Trigonal TaTi3C2 from first principles

This crystal was modelled from Nb2C (P-3m1) by replacing Nb by Ti, then replacing 25% of the Ti by Ta in an ordered pattern.

Method
The geometry is from r2SCAN (our DFT code, 500 eV cutoff) under symmetry constraints. Single-point runs followed with optB88-vdW (VASP). Values from PBEsol (our DFT code) and the machine-learned potential MACE-MPA-0 follow a separate relaxation.

Computing times, on virtual CPUs of a shared AMD EPYC server
Method | k-points | One run
r2SCAN (our DFT code) | 6×6×6 | 60 s on 1 CPU
PBEsol (our DFT code) | 6×6×6 | 33 s on 1 CPU
optB88-vdW (VASP) | 6×6×6 | not given
MACE-MPA-0 | n/a | under 1 s on 1 CPU
PBEsol+DMFT (w2dynamics) | 8×6×6 | not given
One run is the wall time to compute the 12-atom cell from scratch, at fixed geometry with those k-points, plus any analysis of its bands, orbitals and charges, which differs between methods. DMFT's k-points and times are for primitive cells, which can have fewer atoms, and one run covers its bands and all the iterations of its loop.

The formation energy's elemental references include diamond-cubic C. The density of states is a broadened average over interpolated bands, and can be 20% or more from the value at the Fermi level itself.

Structure
data_TaTi3C2
_symmetry_space_group_name_H-M 'P-3m1'
_symmetry_Int_Tables_number 164
_cell_length_a 6.127
_cell_length_b 6.127
_cell_length_c 4.897
_cell_angle_alpha 90
_cell_angle_beta 90
_cell_angle_gamma 120
loop_
_atom_site_label
_atom_site_fract_x
_atom_site_fract_y
_atom_site_fract_z
C1 0 0.5 0
C2 0 0 0
Ta1 0.6667 0.3333 0.2491
Ti1 0.1658 0.3316 0.2431

Stability
At 0 K, r2SCAN finds no imaginary vibration at the zone centre. Its r2SCAN energy of mixing from Ti2C and Ta2C in the P-3m1 structure is +9 meV/atom.

Properties
Method | Formation energy (eV/atom) | Volume per atom (Å³) | Bulk modulus (GPa) | Density of states within 0.4 eV of E_F (states/eV per atom)
r2SCAN | −0.735 | 13.27 | n/a | 0.75
PBEsol | −0.660 | 12.95 | n/a | 0.81
MACE-MPA-0 | −0.670 | 13.32 | 166 | n/a
optB88-vdW | n/a | n/a | n/a | 0.84

It has no band gap in r2SCAN, and the states at the Fermi level are mainly Ti d. GAM in the program VASP disagrees on the formation energy, giving −0.225 eV/atom. Dynamical mean-field theory (PBEsol+DMFT in w2dynamics; U = 3.7 eV and J = 0.57 eV on Ti d) describes the paramagnet at 600 K. Such results depend on U and J. The paramagnet is a Fermi liquid. It has a mass enhancement of 1.1 and no large unscreened d moment.